Relaxed structures: AuCu4In

One point defect at a time was put into AuCu4In: Cu vacancy; Au-on-In antisite. The perfect cell has 24 atoms. Its lattice was held, and the atoms relaxed.

AuCu4In (F-43m), relaxed in PBEsol (GPAW):
{"group": "F-43m", "cell": {"a": 6.939}, "sites": [["Au", "4a", 0, 0, 0], ["Cu", "16e", 0.1251, 0.1251, 0.3749], ["In", "4d", 0.25, 0.25, 0.75]]}

A neutral Cu vacancy in AuCu4In (F-43m), 24-atom cell, relaxed in r2SCAN (VASP):
{"group": "R3m", "cell": {"a": 9.846, "c": 12.059}, "sites": [["Au", "3a", 0, 0, 0.9906], ["Au", "9b", 0.1672, 0.3345, 0.3347], ["Cu", "9b", 0.0829, 0.1658, 0.7849], ["Cu", "9b", 0.1659, 0.0829, 0.4664], ["Cu", "9b", 0.1671, 0.3343, 0.9586], ["Cu", "18c", 0.0001, 0.2498, 0.1248], ["In", "3a", 0, 0, 0.25], ["In", "9b", 0.0015, 0.5007, 0.2505]]}

A neutral Cu vacancy in AuCu4In (F-43m), 24-atom cell, relaxed in PBEsol (GPAW):
{"group": "R3m", "cell": {"a": 9.814, "c": 12.02}, "sites": [["Au", "3a", 0, 0, 0.9906], ["Au", "9b", 0.0005, 0.5002, 0.0017], ["Cu", "9b", 0.0829, 0.1657, 0.7843], ["Cu", "9b", 0.166, 0.083, 0.4673], ["Cu", "9b", 0.1673, 0.3347, 0.9585], ["Cu", "18c", 0.0001, 0.2497, 0.1246], ["In", "3a", 0, 0, 0.25], ["In", "9b", 0.0015, 0.5008, 0.2505]]}

A neutral Au-on-In antisite in AuCu4In (F-43m), 24-atom cell, relaxed in r2SCAN (VASP):
{"group": "P-43m", "cell": {"a": 6.962}, "sites": [["Au", "1b", 0.5, 0.5, 0.5], ["Au", "4e", 0.2508, 0.2508, 0.7492], ["Cu", "4e", 0.1252, 0.1252, 0.1252], ["Cu", "12i", 0.1269, 0.3761, 0.3761], ["In", "3d", 0, 0, 0.5]]}

A neutral Au-on-In antisite in AuCu4In (F-43m), 24-atom cell, relaxed in PBEsol (GPAW):
{"group": "P-43m", "cell": {"a": 6.939}, "sites": [["Au", "1b", 0.5, 0.5, 0.5], ["Au", "4e", 0.2508, 0.2508, 0.7492], ["Cu", "4e", 0.1253, 0.1253, 0.1253], ["Cu", "12i", 0.1271, 0.3762, 0.3762], ["In", "3d", 0, 0, 0.5]]}
